Relaxed structures from a DFT study of Ir on Ga's site in GaN (P63mc)

They can include metastable forms, forms that only their symmetry keeps from distorting, and reference structures, such as a clean host or a free molecule. Many lattices were held, and may come from another functional.

A supercell with the defect (35 Ga, 1 Ir and 36 N atoms, charge +2), relaxed in r2SCAN:
72
Lattice="9.567 0 0 4.7835 8.2853 0 0 0 10.3854" pbc="T T T"
Ga 3.239 1.87 0.027
Ga 6.326 1.87 0.027
Ga 4.782 4.602 0.003
Ga 7.92 4.632 0.027
Ga 11.212 4.631 0.027
Ga 6.376 7.304 0.027
Ga 12.755 7.304 0.027
Ga 9.566 7.364 0.014
N 9.566 1.841 1.911
N 3.192 1.843 1.959
N 6.373 1.844 1.959
N 4.782 4.602 1.953
N 7.967 4.605 1.959
N 11.165 4.604 1.959
N 6.376 7.359 1.959
N 9.566 7.364 1.958
N 12.755 7.359 1.959
Ga 1.634 0.897 2.608
Ga 4.783 0.913 2.611
Ga 7.931 0.896 2.608
Ga 3.196 3.686 2.612
Ga 6.369 3.686 2.612
Ga 9.566 3.729 2.609
Ga 4.782 6.435 2.612
Ga 7.978 6.447 2.611
Ga 11.154 6.447 2.611
N 1.59 0.922 4.548
N 7.975 0.922 4.548
N 9.566 3.678 4.548
N 4.782 0.919 4.556
N 3.19 3.683 4.556
N 6.375 3.682 4.556
N 4.783 6.441 4.556
N 7.973 6.444 4.556
N 11.159 6.444 4.556
Ga 3.195 1.846 5.184
Ga 6.37 1.846 5.185
Ga 9.566 1.84 5.178
Ga 4.782 4.602 5.196
Ga 7.963 4.605 5.184
Ga 11.169 4.605 5.185
Ga 6.375 7.355 5.185
Ga 9.566 7.364 5.194
Ga 12.756 7.355 5.184
N 3.191 1.843 7.147
N 6.374 1.843 7.148
N 7.967 4.604 7.147
N 11.164 4.604 7.148
N 6.376 7.359 7.148
N 12.756 7.359 7.147
N 9.566 1.84 7.158
N 4.782 4.602 7.152
N 9.566 7.364 7.15
Ga 1.608 0.911 7.714
Ga 7.957 0.911 7.714
Ga 9.565 3.699 7.715
Ga 4.782 0.915 7.772
Ga 3.192 3.684 7.779
Ga 6.373 3.684 7.779
Ga 4.782 6.438 7.779
Ga 7.975 6.446 7.772
Ga 11.157 6.446 7.772
N 1.601 0.915 9.739
N 4.783 0.913 9.737
N 7.964 0.915 9.739
N 3.187 3.681 9.741
N 6.378 3.681 9.741
N 9.565 3.691 9.739
N 4.782 6.444 9.741
N 7.977 6.447 9.737
N 11.154 6.447 9.737
Ir 9.566 1.84 10.32

A supercell with the defect (95 Ga, 1 Ir and 96 N atoms, charge +2), relaxed in r2SCAN:
192
Lattice="12.756 0 0 6.378 11.047 0 0 0 15.5782" pbc="T T T"
Ga 6.377 1.846 0.003
Ga 3.251 1.874 0.029
Ga 9.502 1.872 0.029
Ga 4.798 4.612 0.003
Ga 7.961 4.612 0.002
Ga 11.106 4.643 0.027
Ga 14.409 4.641 0.028
Ga 6.379 7.351 0.003
Ga 9.565 7.364 0.002
Ga 12.756 7.372 0.006
Ga 15.949 7.362 0.003
Ga 7.98 10.059 0.027
Ga 11.168 10.122 0.007
Ga 14.343 10.122 0.007
Ga 17.533 10.056 0.028
N 12.755 1.84 1.906
N 3.194 1.844 1.961
N 6.377 1.841 1.953
N 9.561 1.844 1.961
N 4.783 4.602 1.954
N 7.973 4.602 1.954
N 11.156 4.605 1.96
N 14.356 4.604 1.961
N 6.378 7.364 1.954
N 9.566 7.364 1.953
N 12.756 7.363 1.957
N 15.945 7.363 1.953
N 7.972 10.12 1.96
N 11.161 10.126 1.957
N 14.351 10.126 1.957
N 17.539 10.119 1.961
Ga 1.636 0.896 2.611
Ga 4.795 0.914 2.61
Ga 7.959 0.914 2.611
Ga 11.119 0.895 2.612
Ga 3.199 3.688 2.617
Ga 6.378 3.683 2.604
Ga 9.556 3.688 2.617
Ga 12.755 3.729 2.611
Ga 4.785 6.443 2.604
Ga 7.972 6.443 2.603
Ga 11.16 6.457 2.61
Ga 14.351 6.456 2.61
Ga 6.378 9.193 2.617
Ga 9.578 9.197 2.61
Ga 12.756 9.205 2.605
Ga 15.933 9.197 2.611
N 1.59 0.924 4.545
N 11.168 0.924 4.546
N 12.757 3.676 4.545
N 4.784 0.921 4.556
N 7.974 0.921 4.556
N 3.19 3.683 4.559
N 6.379 3.682 4.554
N 9.568 3.683 4.559
N 4.785 6.445 4.553
N 7.974 6.445 4.553
N 11.163 6.444 4.556
N 14.351 6.444 4.556
N 6.379 9.206 4.559
N 9.568 9.207 4.556
N 12.757 9.206 4.554
N 15.946 9.207 4.557
Ga 3.194 1.844 5.201
Ga 6.379 1.844 5.201
Ga 9.564 1.844 5.201
Ga 12.757 1.841 5.206
Ga 4.788 4.605 5.2
Ga 7.97 4.606 5.2
Ga 11.159 4.606 5.201
Ga 14.355 4.606 5.201
Ga 6.379 7.361 5.2
Ga 9.566 7.364 5.201
Ga 12.757 7.367 5.201
Ga 15.948 7.364 5.201
Ga 7.974 10.122 5.201
Ga 11.164 10.126 5.201
Ga 14.35 10.126 5.201
Ga 17.54 10.122 5.201
N 3.186 1.839 7.152
N 6.377 1.841 7.152
N 9.568 1.839 7.152
N 12.755 1.841 7.155
N 4.783 4.603 7.152
N 7.972 4.603 7.152
N 11.163 4.601 7.152
N 14.348 4.601 7.152
N 6.378 7.364 7.152
N 9.566 7.364 7.152
N 12.755 7.364 7.152
N 15.945 7.364 7.152
N 7.972 10.128 7.152
N 11.161 10.126 7.152
N 14.35 10.126 7.152
N 17.539 10.128 7.152
Ga 1.596 0.919 7.792
Ga 4.785 0.919 7.788
Ga 7.97 0.919 7.788
Ga 11.159 0.919 7.791
Ga 3.19 3.683 7.787
Ga 6.378 3.682 7.79
Ga 9.565 3.683 7.787
Ga 12.755 3.684 7.792
Ga 4.783 6.444 7.79
Ga 7.972 6.444 7.79
Ga 11.161 6.446 7.788
Ga 14.35 6.446 7.788
Ga 6.378 9.203 7.787
Ga 9.569 9.204 7.788
Ga 12.755 9.205 7.79
Ga 15.942 9.204 7.788
N 4.785 0.921 9.746
N 7.972 0.921 9.746
N 3.191 3.684 9.746
N 6.379 3.683 9.747
N 9.566 3.685 9.746
N 4.784 6.445 9.747
N 7.973 6.445 9.747
N 11.162 6.446 9.746
N 14.351 6.446 9.746
N 6.379 9.205 9.746
N 9.569 9.206 9.746
N 12.757 9.207 9.746
N 15.944 9.206 9.746
N 1.596 0.921 9.755
N 11.161 0.921 9.755
N 12.756 3.684 9.755
Ga 3.198 1.846 10.37
Ga 6.378 1.844 10.378
Ga 9.559 1.846 10.37
Ga 12.756 1.842 10.363
Ga 4.787 4.606 10.38
Ga 7.97 4.606 10.38
Ga 11.155 4.609 10.371
Ga 14.358 4.609 10.371
Ga 6.379 7.362 10.38
Ga 9.567 7.365 10.379
Ga 12.756 7.367 10.379
Ga 15.947 7.365 10.378
Ga 7.974 10.119 10.371
Ga 11.164 10.127 10.379
Ga 14.349 10.126 10.378
Ga 17.539 10.118 10.37
N 3.194 1.845 12.341
N 6.376 1.842 12.341
N 9.559 1.845 12.341
N 4.783 4.603 12.341
N 7.971 4.603 12.341
N 11.155 4.606 12.343
N 14.356 4.606 12.342
N 6.377 7.364 12.341
N 9.565 7.364 12.341
N 12.755 7.365 12.34
N 15.945 7.363 12.341
N 7.972 10.12 12.343
N 11.161 10.126 12.34
N 14.349 10.126 12.34
N 17.538 10.118 12.341
N 12.754 1.84 12.36
Ga 1.613 0.911 12.907
Ga 11.14 0.909 12.904
Ga 12.756 3.703 12.907
Ga 4.79 0.916 12.968
Ga 7.963 0.916 12.968
Ga 3.197 3.687 12.972
Ga 6.377 3.683 12.974
Ga 9.558 3.687 12.972
Ga 4.783 6.444 12.974
Ga 7.971 6.444 12.974
Ga 11.16 6.453 12.97
Ga 14.35 6.452 12.968
Ga 6.377 9.197 12.972
Ga 9.574 9.201 12.97
Ga 12.755 9.205 12.974
Ga 15.936 9.2 12.968
N 1.606 0.92 14.936
N 4.782 0.916 14.932
N 7.973 0.915 14.932
N 11.145 0.912 14.935
N 3.192 3.685 14.936
N 6.379 3.68 14.934
N 9.568 3.683 14.937
N 12.76 3.692 14.935
N 4.783 6.447 14.934
N 7.976 6.446 14.934
N 11.168 6.446 14.932
N 14.345 6.445 14.932
N 6.379 9.207 14.937
N 9.572 9.211 14.932
N 12.756 9.206 14.935
N 15.94 9.209 14.932
Ir 12.749 1.837 15.502

A supercell with the defect (35 Ga, 1 Ir and 36 N atoms, charge +2), relaxed in HSE06 with r2SCAN's correction to the forces for the k-mesh:
72
Lattice="9.5511 0 0 4.7755 8.2715 0 0 0 10.3603" pbc="T T T"
Ga 3.239 1.871 0.029
Ga 6.317 1.872 0.029
Ga 4.778 4.597 0.005
Ga 7.908 4.627 0.029
Ga 11.199 4.627 0.029
Ga 6.369 7.293 0.029
Ga 12.738 7.293 0.029
Ga 9.554 7.355 0.016
N 9.548 1.836 1.9
N 3.185 1.839 1.957
N 6.361 1.839 1.957
N 4.773 4.593 1.951
N 7.952 4.595 1.957
N 11.145 4.595 1.957
N 6.364 7.345 1.957
N 12.732 7.345 1.957
N 9.548 7.35 1.956
Ga 1.631 0.893 2.603
Ga 4.773 0.91 2.607
Ga 7.915 0.893 2.603
Ga 3.189 3.679 2.608
Ga 6.357 3.679 2.608
Ga 9.549 3.723 2.603
Ga 4.773 6.422 2.608
Ga 7.963 6.435 2.607
Ga 11.134 6.435 2.607
N 1.591 0.923 4.538
N 4.778 0.92 4.548
N 7.966 0.923 4.538
N 3.188 3.68 4.548
N 6.368 3.679 4.548
N 9.554 3.674 4.538
N 4.778 6.434 4.548
N 7.963 6.436 4.548
N 11.144 6.436 4.548
Ga 3.193 1.846 5.173
Ga 6.363 1.846 5.173
Ga 9.553 1.84 5.164
Ga 4.778 4.598 5.186
Ga 7.953 4.601 5.173
Ga 11.154 4.601 5.173
Ga 6.368 7.346 5.173
Ga 12.738 7.346 5.173
Ga 9.553 7.355 5.184
N 3.185 1.838 7.134
N 6.362 1.838 7.134
N 9.549 1.836 7.143
N 4.773 4.593 7.138
N 7.953 4.594 7.133
N 11.144 4.594 7.134
N 6.364 7.346 7.134
N 12.733 7.346 7.134
N 9.548 7.35 7.137
Ga 1.604 0.909 7.692
Ga 7.942 0.908 7.692
Ga 9.548 3.691 7.693
Ga 4.773 0.913 7.755
Ga 3.185 3.677 7.762
Ga 6.361 3.677 7.761
Ga 4.773 6.427 7.762
Ga 7.961 6.434 7.755
Ga 11.137 6.434 7.755
N 1.596 0.92 9.72
N 4.779 0.915 9.717
N 7.962 0.921 9.721
N 3.185 3.678 9.722
N 6.371 3.678 9.721
N 9.553 3.679 9.722
N 4.778 6.436 9.722
N 7.967 6.439 9.718
N 11.14 6.439 9.717
Ir 9.555 1.84 10.294

A supercell with the defect (35 Ga, 1 Ir and 36 N atoms, charge +2), relaxed in PBEsol with r2SCAN's correction to the forces for the k-mesh:
72
Lattice="9.5416 0 0 4.7708 8.2633 0 0 0 10.3637" pbc="T T T"
Ga 3.234 1.869 0.031
Ga 6.314 1.87 0.03
Ga 4.774 4.594 0.007
Ga 7.903 4.623 0.03
Ga 11.186 4.622 0.03
Ga 6.363 7.29 0.03
Ga 9.544 7.348 0.017
Ga 12.725 7.289 0.031
N 9.538 1.833 1.9
N 3.182 1.836 1.958
N 6.354 1.837 1.957
N 4.768 4.588 1.951
N 7.943 4.59 1.957
N 11.134 4.59 1.957
N 6.357 7.337 1.957
N 9.539 7.342 1.956
N 12.719 7.337 1.958
Ga 1.626 0.893 2.604
Ga 4.768 0.908 2.609
Ga 7.91 0.893 2.604
Ga 3.185 3.674 2.609
Ga 6.351 3.675 2.609
Ga 9.538 3.715 2.604
Ga 4.768 6.416 2.609
Ga 7.955 6.429 2.609
Ga 11.122 6.428 2.609
N 1.59 0.923 4.539
N 4.774 0.919 4.549
N 7.958 0.922 4.54
N 3.185 3.676 4.549
N 6.362 3.676 4.549
N 9.544 3.671 4.539
N 4.774 6.427 4.549
N 7.956 6.43 4.549
N 11.134 6.43 4.549
Ga 3.19 1.844 5.176
Ga 6.357 1.844 5.176
Ga 9.544 1.839 5.169
Ga 4.773 4.593 5.188
Ga 7.946 4.596 5.176
Ga 11.143 4.596 5.176
Ga 6.362 7.339 5.176
Ga 9.544 7.348 5.187
Ga 12.726 7.339 5.176
N 3.181 1.836 7.134
N 6.354 1.836 7.135
N 9.539 1.833 7.143
N 4.768 4.588 7.138
N 7.944 4.59 7.134
N 11.133 4.59 7.135
N 6.357 7.338 7.135
N 9.539 7.342 7.137
N 12.72 7.337 7.134
Ga 1.602 0.907 7.701
Ga 7.934 0.906 7.702
Ga 9.538 3.687 7.701
Ga 4.768 0.912 7.759
Ga 3.182 3.673 7.765
Ga 6.354 3.673 7.766
Ga 4.768 6.42 7.766
Ga 7.952 6.427 7.759
Ga 11.125 6.427 7.759
N 1.6 0.918 9.721
N 4.774 0.914 9.718
N 7.948 0.916 9.721
N 3.183 3.675 9.722
N 6.366 3.675 9.722
N 9.544 3.683 9.72
N 4.774 6.431 9.723
N 7.961 6.434 9.717
N 11.129 6.433 9.718
Ir 9.544 1.84 10.294
